Computed properties of CuPAsN (I212121)

CuPAsN was derived from CuPN2 (I-42d) by replacing 50% of the N by As in an ordered pattern.

Method
Structure relaxed by r2SCAN in the program VASP. Relaxed separately: PBEsol (VASP) and the machine-learned potential PET-OMat-S.

Computing times, on virtual CPUs of a shared Intel Xeon server
Method | k-points | One run
r2SCAN (VASP) | 11×11×11 | not given
r2SCAN (GPAW) | 11×11×11 | 22 min on 8 CPUs
PBEsol (VASP) | 11×11×11 | not given
HSE06 (VASP) | 10×10×10 | not given
PET-OMat-S | n/a | under 1 s on 1 CPU
One run is the wall time to compute the 8-atom cell from scratch, at fixed geometry with those k-points, plus any analysis of its bands, orbitals and charges, which differs between methods. HSE06 (VASP) takes its exact exchange from every second k-point along each axis.

The formation energy's elemental references include orthorhombic P. The density of states is a broadened average over interpolated bands, and can be 20% or more from the value at the Fermi level itself.

Structure
The crystal is orthorhombic (I212121). Its primitive cell in extended XYZ format, in Å:
8
Lattice="2.8783 2.3586 4.2987 -2.8783 -2.3586 4.2987 2.8782 -2.3588 -4.2987" pbc="T T T"
As 4.317 -1.141 -1.075
As -1.439 -1.218 3.224
N 0.764 -1.179 5.373
N 2.114 -1.179 1.075
P 2.878 0 1.936
P 0 0 4.512
Cu 0 -2.359 1.73
Cu 0 0 0.419

Stability
At 0 K, PET-OMat-S finds it unstable, with imaginary vibration at the zone centre (down to 85i cm⁻¹). In r2SCAN it is unstable against its elements.

Properties
Property | Method and value
Formation energy (eV/atom) | r2SCAN gives 0.053, PBEsol gives 0.083, PET-OMat-S gives 0.126
Volume per atom (Å³) | r2SCAN gives 14.59, PBEsol gives 14.26, PET-OMat-S gives 14.79
Density of states at E_F (states/eV per atom) | r2SCAN gives 0.04, PBEsol gives 0.05

It has no band gap in r2SCAN, and the states at the Fermi level are mainly Cu d and As p. It has none in HSE06 either. In GPAW, r2SCAN gives a formation energy of 0.107 eV/atom.